Relaxed structures: InGa2B2As5

One point defect at a time was put into InGa2B2As5: As vacancy (site 1 of 5); As vacancy (site 3 of 5); In interstitial. The perfect cell has 30 atoms. Its lattice was held, and the atoms relaxed.

InGa2B2As5 (Cm), relaxed in r2SCAN:
{"group": "Cm", "cell": {"a": 6.619, "b": 3.821, "c": 16.074, "beta": 97.89}, "sites": [["As", "2a", 0.047, 0.5, 0.6409], ["As", "2a", 0.1433, 0, 0.4299], ["As", "2a", 0.2534, 0.5, 0.2601], ["As", "2a", 0.3499, 0, 0.0495], ["As", "2a", 0.46, 0.5, 0.8803], ["B", "2a", 0.0031, 0, 0.0093], ["B", "2a", 0.2967, 0.5, 0.3899], ["Ga", "2a", 0.1944, 0, 0.5832], ["Ga", "2a", 0.401, 0, 0.2028], ["In", "2a", 0.1013, 0.5, 0.804]]}

InGa2B2As5 (started in Cm), relaxed in PBEsol (doubtful: it relaxed to a cell whose proportions differ from the given one's by over 8%):
{"group": "R3m", "cell": {"a": 3.799, "c": 47.711}, "sites": [["As", "3a", 0, 0, 0.0395], ["As", "3a", 0, 0, 0.2463], ["As", "3a", 0, 0, 0.453], ["As", "3a", 0, 0, 0.6503], ["As", "3a", 0, 0, 0.857], ["B", "3a", 0, 0, 0.2031], ["B", "3a", 0, 0, 0.9965], ["Ga", "3a", 0, 0, 0.5992], ["Ga", "3a", 0, 0, 0.8059], ["In", "3a", 0, 0, 0.3988]]}

A neutral As vacancy (site 1 of 5) in InGa2B2As5 (Cm), 30-atom cell, spin-polarized, relaxed in r2SCAN:
29
Lattice="-5.732 3.3094 0 -5.732 -3.3094 0 -1.9107 1.1031 15.9223" pbc="T T T"
B -3.821 0 0.073
B -5.732 3.31 0.073
B -7.643 0 0.293
As -9.53 -1.089 0.734
As -5.755 -1.09 0.734
As -7.643 2.179 0.734
Ga -5.725 -1.107 3.201
Ga -7.643 2.213 3.201
Ga -3.827 2.203 3.201
As -7.643 -2.2 4.117
As -9.548 1.1 4.123
As -5.737 1.1 4.117
B -7.643 -2.204 6.197
B -9.551 1.102 6.203
B -5.734 1.102 6.197
As -7.637 -0.003 6.855
As -3.821 0.007 6.851
As -5.738 3.306 6.851
Ga -11.448 0.01 9.317
Ga -7.659 0.009 9.32
Ga -3.822 -0.019 9.317
As -5.738 -1.1 10.249
As -7.637 2.21 10.249
As -3.822 2.199 10.249
In -9.553 -0.677 12.89
In -11.095 1.993 12.89
In -8.012 1.993 12.89
As -5.732 1.103 13.925
As -1.911 1.103 13.925

A neutral As vacancy (site 1 of 5) in InGa2B2As5 (Cm), 30-atom cell, spin-polarized, relaxed in PBEsol (doubtful: it relaxed to a cell whose proportions differ from the given one's by over 8%):
29
Lattice="-5.6988 3.2902 0 -5.6988 -3.2902 0 -1.8996 1.0967 15.9038" pbc="T T T"
B -3.802 0.001 0.075
B -5.701 3.292 0.075
B -7.602 0.002 0.354
As -9.476 -1.08 0.711
As -5.728 -1.08 0.71
As -7.602 2.166 0.711
Ga -5.697 -1.098 3.182
Ga -7.6 2.197 3.182
Ga -3.803 2.193 3.182
As -7.6 -2.188 4.115
As -9.495 1.095 4.12
As -5.704 1.095 4.115
B -9.498 1.097 6.199
B -5.698 1.096 6.193
B -1.899 1.097 6.193
As -7.592 -0.004 6.834
As -3.799 0.006 6.832
As -5.704 3.287 6.832
Ga -11.374 0.012 9.3
Ga -7.616 0.01 9.304
Ga -3.798 -0.027 9.3
As -7.586 2.198 10.248
As -3.797 2.18 10.248
As -5.705 -1.093 10.255
In -9.498 -0.662 12.881
In -11.014 1.972 12.891
In -7.975 1.976 12.881
As -7.598 -2.193 13.916
As -5.699 1.096 13.916

A neutral As vacancy (site 3 of 5) in InGa2B2As5 (Cm), 30-atom cell, relaxed in r2SCAN:
29
Lattice="-5.732 3.3094 0 -5.732 -3.3094 0 -1.9107 1.1031 15.9223" pbc="T T T"
B -7.64 0.006 0.154
B -3.825 -0.005 0.154
B -5.741 3.314 0.153
As -5.735 -1.105 0.811
As -7.643 2.21 0.811
As -3.827 2.21 0.803
Ga -5.732 -1.072 3.284
Ga -7.67 2.191 3.284
Ga -3.793 2.19 3.278
As -9.578 1.088 4.282
As -5.731 1.132 4.282
As -1.886 1.089 4.282
B -5.732 0.513 6.184
B -9.042 1.398 6.184
B -2.425 1.4 6.182
As -7.644 -0.001 6.933
As -3.821 0.002 6.933
Ga -5.721 3.303 8.653
Ga -7.638 -0.002 9.438
Ga -3.817 -0.003 9.438
As -5.728 -1.259 10.129
As -7.506 2.281 10.129
As -3.945 2.278 10.134
In -5.735 -1.117 12.742
In -7.632 2.216 12.742
In -3.837 2.215 12.744
As -9.549 1.11 14.015
As -5.735 1.096 14.015
As -1.921 1.109 14.013

A neutral As vacancy (site 3 of 5) in InGa2B2As5 (Cm), 30-atom cell, relaxed in PBEsol (doubtful: it relaxed to a cell whose proportions differ from the given one's by over 8%):
29
Lattice="-5.6988 3.2902 0 -5.6988 -3.2902 0 -1.8996 1.0967 15.9038" pbc="T T T"
B -7.592 0.007 0.158
B -3.803 -0.009 0.158
B -5.71 3.297 0.16
As -5.701 -1.097 0.807
As -7.599 2.195 0.807
As -3.804 2.196 0.792
Ga -5.699 -1.055 3.287
Ga -7.634 2.173 3.287
Ga -3.764 2.173 3.275
As -9.534 1.075 4.312
As -5.697 1.139 4.312
As -1.869 1.079 4.306
B -5.697 0.527 6.211
B -9.003 1.38 6.211
B -2.4 1.385 6.203
As -7.599 -0.004 6.947
As -3.796 0.003 6.947
Ga -5.687 3.283 8.456
Ga -7.591 -0.004 9.454
Ga -3.792 -0.005 9.454
As -5.692 -1.314 10.097
As -7.407 2.296 10.097
As -3.973 2.294 10.1
In -5.704 -1.115 12.701
In -7.585 2.207 12.701
In -3.821 2.206 12.702
As -9.494 1.105 14.003
As -5.704 1.089 14.003
As -1.915 1.106 14.007

A neutral In interstitial in InGa2B2As5 (Cm), 30-atom cell, relaxed in r2SCAN:
31
Lattice="-5.732 3.3094 0 -5.732 -3.3094 0 -1.9107 1.1031 15.9223" pbc="T T T"
As -1.897 0.211 0.383
As -5.113 1.646 0.603
As -4.562 -1.513 0.713
B -8.235 1.659 1.144
In -8.028 -0.742 1.379
Ga -5.617 -1.365 3.104
Ga -7.702 1.882 3.165
Ga -3.884 1.98 3.341
As -5.777 0.831 4.111
As -1.872 0.822 4.081
As -9.562 0.876 4.259
B -1.856 0.895 6.149
B -5.733 0.869 6.17
B -9.586 0.91 6.266
As -7.62 -0.21 6.811
As -3.817 -0.167 6.787
As -5.73 3.107 6.824
Ga -7.643 -0.115 9.227
Ga -3.816 -0.077 9.192
Ga -5.673 3.224 9.235
As -7.626 2.132 10.017
As -5.705 -1.178 10.097
As -3.798 2.11 10.157
In -7.955 2.214 12.586
In -5.207 -1.205 12.681
In -9.491 -0.518 12.706
As -7.503 -1.987 13.626
As -5.738 1.248 13.555
As -9.115 1.895 15.418
B -5.817 1.342 15.573
B -7.48 -2.022 15.67

A neutral In interstitial in InGa2B2As5 (Cm), 30-atom cell, relaxed in PBEsol:
31
Lattice="-5.6988 3.2902 0 -5.6988 -3.2902 0 -1.8996 1.0967 15.9038" pbc="T T T"
As -1.863 0.179 0.369
As -4.534 -1.5 0.707
As -5.063 1.645 0.668
B -8.19 1.618 1.119
In -7.923 -0.735 1.364
Ga -5.622 -1.356 3.074
Ga -7.673 1.872 3.137
Ga -3.918 1.952 3.261
As -5.78 0.817 4.126
As -1.903 0.82 4.066
As -9.532 0.858 4.227
B -1.879 0.885 6.135
B -9.546 0.889 6.242
B -5.721 0.865 6.176
As -7.602 -0.222 6.794
As -3.817 -0.175 6.764
As -5.714 3.085 6.802
Ga -7.609 -0.142 9.217
Ga -3.817 -0.079 9.179
Ga -5.618 3.219 9.224
As -7.577 2.117 9.963
As -5.678 -1.172 10.146
As -3.781 2.085 10.2
In -7.867 2.21 12.518
In -5.115 -1.152 12.741
In -9.365 -0.474 12.749
As -7.407 -1.992 13.637
As -5.673 1.299 13.567
As -9.078 1.894 15.321
B -5.784 1.351 15.584
B -7.413 -2.016 15.673
